Relaxed structures: Cd3Zn3TeS3Se2

One point defect at a time was put into Cd3Zn3TeS3Se2: S vacancy (site 3 of 3); Cd vacancy (next to 1 S and 3 Se); Se interstitial. The perfect cell has 36 atoms. Its lattice was held, and the atoms relaxed.

Cd3Zn3TeS3Se2 (Cm), relaxed in r2SCAN:
{"group": "Cm", "cell": {"a": 17.982, "b": 4.13, "c": 8.273, "beta": 103.45}, "sites": [["Cd", "2a", 0.1651, 0.5, 0.3349], ["Cd", "2a", 0.3446, 0, 0.1722], ["Cd", "2a", 0.4981, 0.5, 0.5089], ["S", "2a", 0.0818, 0.5, 0.5482], ["S", "2a", 0.4134, 0.5, 0.7192], ["S", "2a", 0.4285, 0.5, 0.2023], ["Se", "2a", 0.0747, 0.5, 0.0264], ["Se", "2a", 0.2598, 0, 0.3913], ["Te", "2a", 0.244, 0, 0.8636], ["Zn", "2a", 0.1537, 0.5, 0.8201], ["Zn", "2a", 0.3416, 0, 0.6731], ["Zn", "2a", 0.495, 0.5, 0.9897]]}

A neutral S vacancy (site 3 of 3) in Cd3Zn3TeS3Se2 (Cm), 36-atom cell, relaxed in r2SCAN:
35
Lattice="-1.9084 4.1304 8.05 -7.0826 2.0652 -8.0326 -8.9911 -6.1956 0.0174" pbc="T T T"
Te -11.695 -2.031 -6.933
Zn -10.205 0.104 -6.572
S -6.038 2.073 -5.751
Zn -13.808 -2.085 -5.374
S -9.345 0.132 -4.381
Cd -8.057 -2.042 -4.001
Cd -7.699 2.068 -3.66
Se -12.914 -2.07 -3.093
Cd -11.305 -4.14 -2.7
Cd -11.323 0.018 -2.742
S -7.232 -1.919 -1.6
S -16.201 -0.143 -1.577
Cd -6.102 0.528 -1.597
Cd -6.086 3.615 -1.562
Se -10.235 -4.142 -0.208
Se -10.276 -0.014 -0.225
Se -10.274 4.157 -0.214
Zn -8.845 -2.085 0.09
Zn -17.815 0.013 0.121
Zn -9.312 2.069 0.512
Te -4.73 0.052 0.919
Te -13.674 -2.153 0.966
Zn -12.165 -0.055 1.417
Zn -3.074 2.012 1.488
S -7.961 -2.085 2.283
S -7.973 2.076 2.35
Zn -6.75 -0.033 2.594
Zn -6.692 4.192 2.623
S -11.317 -0.029 3.606
S -2.241 1.952 3.677
Cd -9.889 -2.1 4.013
Se -5.847 0.005 4.872
Se -5.836 4.13 4.912
Cd -4.231 2.055 5.291
Cd -7.793 0.007 6.662

A neutral S vacancy (site 3 of 3) in Cd3Zn3TeS3Se2 (Cm), 36-atom cell, relaxed in PBEsol (doubtful: it relaxed to a cell whose proportions differ from the given one's by over 8%):
35
Lattice="-1.8915 4.0982 7.9845 -7.0312 2.0491 -7.9699 -8.9228 -6.1473 0.0146" pbc="T T T"
Te -11.611 -2.013 -6.876
Zn -10.126 0.106 -6.522
S -5.998 2.056 -5.701
Zn -13.713 -2.067 -5.332
S -9.271 0.135 -4.343
Cd -8.001 -2.028 -3.973
Cd -7.64 2.052 -3.634
Se -12.819 -2.054 -3.065
Cd -11.223 -4.107 -2.687
Cd -11.234 0.017 -2.724
S -7.168 -1.9 -1.594
S -16.062 -0.146 -1.568
Cd -6.061 0.53 -1.588
Cd -6.044 3.577 -1.551
Se -10.162 -4.11 -0.216
Se -10.201 -0.021 -0.233
Se -10.197 4.132 -0.223
Zn -8.778 -2.07 0.084
Zn -17.677 0.015 0.111
Zn -9.226 2.053 0.491
Te -13.575 -2.143 0.947
Te -4.7 0.054 0.901
Zn -12.074 -0.057 1.398
Zn -3.049 1.994 1.479
S -7.907 -2.069 2.268
S -7.91 2.06 2.338
Zn -6.703 -0.032 2.569
Zn -6.646 4.154 2.6
S -11.232 -0.03 3.575
S -2.219 1.936 3.655
Cd -9.815 -2.081 3.987
Se -5.795 0.005 4.833
Se -5.793 4.097 4.878
Cd -4.196 2.04 5.249
Cd -7.725 0.011 6.608

A neutral Cd vacancy (next to 1 S and 3 Se) in Cd3Zn3TeS3Se2 (Cm), 36-atom cell, relaxed in r2SCAN:
35
Lattice="-1.9084 4.1304 8.05 -7.0826 2.0652 -8.0326 -8.9911 -6.1956 0.0174" pbc="T T T"
Zn -16.031 -4.052 -7.92
Te -11.751 -2.084 -6.92
Zn -10.136 -0.004 -6.572
S -6.077 2.061 -5.769
Zn -13.88 -2.069 -5.288
S -9.42 -0.009 -4.386
Cd -7.995 2.071 -4.058
Se -3.856 0.214 -3.154
Se -12.836 -2.287 -3.125
Cd -11.391 -0.139 -2.707
S -7.307 -2.053 -1.609
S -16.303 -0.007 -1.586
S -7.311 2.07 -1.596
Cd -14.807 -2.054 -1.456
Cd -5.822 0.002 -1.475
Se -10.308 -4.121 -0.275
Se -10.276 -0.021 -0.232
Se -10.288 4.148 -0.214
Zn -8.932 -2.143 0.12
Zn -8.928 2.064 0.097
Te -13.663 -2.077 1.115
Te -4.655 0.029 1.09
Zn -11.979 -0.026 1.518
Zn -2.946 2.084 1.452
S -7.962 -2.062 2.298
S -7.989 2.06 2.282
Zn -6.796 0.003 2.664
Zn -6.799 4.118 2.731
S -11.427 -0.006 3.696
S -2.339 2.084 3.672
Cd -9.942 -1.981 3.974
Cd -9.961 1.979 3.976
Se -5.797 0.002 4.911
Cd -4.313 2.204 5.336
Cd -7.786 0.001 6.643

A neutral Cd vacancy (next to 1 S and 3 Se) in Cd3Zn3TeS3Se2 (Cm), 36-atom cell, relaxed in PBEsol (doubtful: it relaxed to a cell whose proportions differ from the given one's by over 8%):
35
Lattice="-1.8915 4.0982 7.9845 -7.0312 2.0491 -7.9699 -8.9228 -6.1473 0.0146" pbc="T T T"
Zn -15.913 -4.017 -7.863
Te -11.668 -2.072 -6.862
Zn -10.071 -0.004 -6.524
S -6.039 2.045 -5.718
Zn -13.781 -2.054 -5.236
S -9.354 -0.011 -4.347
Cd -7.943 2.054 -4.022
Se -12.706 -2.313 -3.096
Se -3.793 0.257 -3.128
Cd -11.313 -0.145 -2.69
S -7.241 -2.033 -1.603
S -16.17 -0.01 -1.583
S -7.24 2.054 -1.588
Cd -14.68 -2.035 -1.458
Cd -5.76 -0.001 -1.476
Se -10.241 -4.088 -0.311
Se -10.198 -0.023 -0.238
Se -10.212 4.118 -0.227
Zn -8.863 -2.13 0.116
Zn -8.859 2.049 0.09
Te -13.564 -2.061 1.103
Te -4.623 0.032 1.078
Zn -2.926 2.069 1.433
Zn -11.895 -0.029 1.505
S -7.907 -2.049 2.285
S -7.934 2.046 2.269
Zn -6.748 0.003 2.641
Zn -6.751 4.087 2.717
S -2.322 2.07 3.643
S -11.365 -0.006 3.686
Cd -9.873 -1.96 3.94
Cd -9.891 1.959 3.942
Se -5.744 0 4.873
Cd -4.288 2.194 5.284
Cd -7.72 0.002 6.59

A neutral Se interstitial in Cd3Zn3TeS3Se2 (Cm), 36-atom cell, relaxed in r2SCAN:
37
Lattice="-1.9084 4.1304 8.05 -7.0826 2.0652 -8.0326 -8.9911 -6.1956 0.0174" pbc="T T T"
Zn -10.051 -0.003 -6.58
S -15.366 -3.673 -5.828
Zn -13.809 -1.965 -5.464
S -9.293 -0.057 -4.381
Cd -7.965 2.043 -3.935
Se -12.923 -2.129 -3.205
Cd -11.438 -4.254 -2.859
Cd -11.224 -0.185 -2.7
S -16.234 0.015 -1.724
S -7.237 -2.149 -1.619
S -7.126 2.044 -1.543
Cd -14.774 -2.026 -1.294
Cd -5.84 -0.101 -1.227
Se -10.271 -4.161 -0.403
Se -10.085 0.017 -0.302
Se -10.07 4.084 -0.097
Zn -8.899 -2.137 0.013
Zn -8.73 2.025 0.137
Se -12.881 -2.159 0.646
Te -13.498 2.076 1.107
Te -4.541 0 1.193
Zn -11.918 -0.031 1.312
Zn -2.906 2.006 1.449
Te -15.168 -1.055 1.607
S -7.959 -2.085 2.188
S -8.055 1.625 2.386
Zn -6.658 -0.238 2.706
Zn -6.694 3.24 3.113
S -11.39 -0.119 3.563
S -2.306 2.032 3.676
Cd -9.858 -2.097 3.893
Cd -9.998 1.897 4.058
Se -5.708 -0.163 4.944
Se -5.709 3.801 5.187
Cd -4.039 1.797 5.529
Cd -7.66 -0.052 6.682
Zn -10.779 -1.993 7.997

A neutral Se interstitial in Cd3Zn3TeS3Se2 (Cm), 36-atom cell, relaxed in PBEsol:
37
Lattice="-1.8915 4.0982 7.9845 -7.0312 2.0491 -7.9699 -8.9228 -6.1473 0.0146" pbc="T T T"
Zn -9.978 -0.007 -6.532
S -15.251 -3.654 -5.781
Zn -13.717 -1.949 -5.416
S -9.229 -0.061 -4.345
Cd -7.904 2.013 -3.901
Se -12.832 -2.101 -3.172
Cd -11.352 -4.202 -2.833
Cd -11.143 -0.173 -2.684
S -16.103 0.012 -1.714
S -7.178 -2.138 -1.604
S -7.061 2.012 -1.538
Cd -14.676 -2.022 -1.28
Cd -5.782 -0.114 -1.227
Se -10.202 -4.134 -0.397
Se -10.011 0.018 -0.31
Se -9.994 4.051 -0.107
Zn -8.839 -2.123 0.011
Zn -8.661 2.007 0.124
Se -12.75 -2.143 0.602
Te -13.405 2.053 1.107
Te -4.512 -0.006 1.185
Zn -11.825 -0.026 1.305
Zn -2.89 1.985 1.458
Te -15.031 -1.026 1.564
S -7.912 -2.069 2.173
S -8.008 1.611 2.358
Zn -6.618 -0.234 2.683
Zn -6.637 3.218 3.058
S -11.305 -0.113 3.541
S -2.274 2.009 3.661
Cd -9.788 -2.074 3.867
Cd -9.917 1.886 4.03
Se -5.664 -0.149 4.905
Se -5.657 3.787 5.127
Cd -4.01 1.797 5.479
Cd -7.598 -0.055 6.633
Zn -10.689 -1.983 7.929
